Relaxed structures: Sr3Fe2O5

In Sr3Fe2O5, every Fe atom was replaced by Mn, Ni or Cu. Each began in the structure of Sr3Fe2O5, and the atoms and the lattice relaxed within its symmetry.

Sr3Fe2O5 (Cmmm), spin-polarized, unstable to distortion according to a learned potential, relaxed in r2SCAN (VASP):
{"group": "Cmmm", "cell": {"a": 4.004, "b": 20.788, "c": 3.397}, "sites": [["Fe", "4j", 0, 0.404, 0.5], ["O", "2c", 0, 0.5, 0.5], ["O", "4j", 0, 0.0951, 0.5], ["O", "4j", 0, 0.3099, 0.5], ["Sr", "2a", 0, 0, 0], ["Sr", "4i", 0, 0.1858, 0]]}

Sr3Fe2O5 (Cmmm), spin-polarized, unstable to distortion according to a learned potential, relaxed in PBEsol (VASP):
{"group": "Cmmm", "cell": {"a": 3.876, "b": 20.53, "c": 3.391}, "sites": [["Fe", "4j", 0, 0.4063, 0.5], ["O", "2c", 0, 0.5, 0.5], ["O", "4j", 0, 0.0938, 0.5], ["O", "4j", 0, 0.3131, 0.5], ["Sr", "2a", 0, 0, 0], ["Sr", "4i", 0, 0.1827, 0]]}

Sr3Mn2O5 (Cmmm), spin-polarized, unstable to distortion according to a learned potential, relaxed in PBEsol (VASP):
{"group": "Cmmm", "cell": {"a": 3.893, "b": 20.607, "c": 3.414}, "sites": [["Mn", "4j", 0, 0.4054, 0.5], ["O", "2c", 0, 0.5, 0.5], ["O", "4j", 0, 0.0943, 0.5], ["O", "4j", 0, 0.3126, 0.5], ["Sr", "2a", 0, 0, 0], ["Sr", "4i", 0, 0.1833, 0]]}

Sr3Ni2O5 (Cmmm), spin-polarized, unstable to distortion according to a learned potential, relaxed in PBEsol (VASP) (doubtful):
{"group": "Cmmm", "cell": {"a": 3.811, "b": 20.531, "c": 3.416}, "sites": [["Ni", "4j", 0, 0.4067, 0.5], ["O", "2c", 0, 0.5, 0.5], ["O", "4j", 0, 0.0937, 0.5], ["O", "4j", 0, 0.3143, 0.5], ["Sr", "2a", 0, 0, 0], ["Sr", "4i", 0, 0.1812, 0]]}

Sr3Cu2O5 (Cmmm), unstable to distortion according to a learned potential, relaxed in PBEsol (VASP):
{"group": "Cmmm", "cell": {"a": 3.953, "b": 20.465, "c": 3.353}, "sites": [["Cu", "4j", 0, 0.4048, 0.5], ["O", "2c", 0, 0.5, 0.5], ["O", "4j", 0, 0.0955, 0.5], ["O", "4j", 0, 0.3102, 0.5], ["Sr", "2a", 0, 0, 0], ["Sr", "4i", 0, 0.1848, 0]]}
